Relaxed structures: LaTiNO2

Hydrostatic pressure was applied to LaTiNO2. The atoms and the lattice relaxed at each pressure.

LaTiNO2 (Pmma), at 5 GPa, relaxed in r2SCAN (VASP):
{"group": "Pmma", "cell": {"a": 5.574, "b": 3.831, "c": 5.626}, "sites": [["La", "2e", 0.25, 0, 0.7664], ["N", "2d", 0, 0.5, 0.5], ["O", "2b", 0, 0.5, 0], ["O", "2e", 0.25, 0, 0.2194], ["Ti", "2f", 0.25, 0.5, 0.2687]]}

LaTiNO2 (Pmma), at 5 GPa, relaxed in PBE (VASP):
{"group": "Pmma", "cell": {"a": 5.597, "b": 3.841, "c": 5.656}, "sites": [["La", "2e", 0.25, 0, 0.7683], ["N", "2d", 0, 0.5, 0.5], ["O", "2b", 0, 0.5, 0], ["O", "2e", 0.25, 0, 0.2186], ["Ti", "2f", 0.25, 0.5, 0.27]]}

LaTiNO2 (Pmma), at 10 GPa, relaxed in r2SCAN (VASP):
{"group": "Pmma", "cell": {"a": 5.532, "b": 3.808, "c": 5.579}, "sites": [["La", "2e", 0.25, 0, 0.7631], ["N", "2d", 0, 0.5, 0.5], ["O", "2b", 0, 0.5, 0], ["O", "2e", 0.25, 0, 0.2198], ["Ti", "2f", 0.25, 0.5, 0.2669]]}

LaTiNO2 (Pmma), at 10 GPa, relaxed in PBE (VASP):
{"group": "Pmma", "cell": {"a": 5.551, "b": 3.818, "c": 5.602}, "sites": [["La", "2e", 0.25, 0, 0.7642], ["N", "2d", 0, 0.5, 0.5], ["O", "2b", 0, 0.5, 0], ["O", "2e", 0.25, 0, 0.2192], ["Ti", "2f", 0.25, 0.5, 0.2677]]}

LaTiNO2 (Pmma), at 15 GPa, relaxed in r2SCAN (VASP):
{"group": "Pmma", "cell": {"a": 5.494, "b": 3.787, "c": 5.539}, "sites": [["La", "2e", 0.25, 0, 0.7611], ["N", "2d", 0, 0.5, 0.5], ["O", "2b", 0, 0.5, 0], ["O", "2e", 0.25, 0, 0.2199], ["Ti", "2f", 0.25, 0.5, 0.2657]]}

LaTiNO2 (Pmma), at 15 GPa, relaxed in PBE (VASP):
{"group": "Pmma", "cell": {"a": 5.51, "b": 3.795, "c": 5.557}, "sites": [["La", "2e", 0.25, 0, 0.7613], ["N", "2d", 0, 0.5, 0.5], ["O", "2b", 0, 0.5, 0], ["O", "2e", 0.25, 0, 0.2195], ["Ti", "2f", 0.25, 0.5, 0.2661]]}
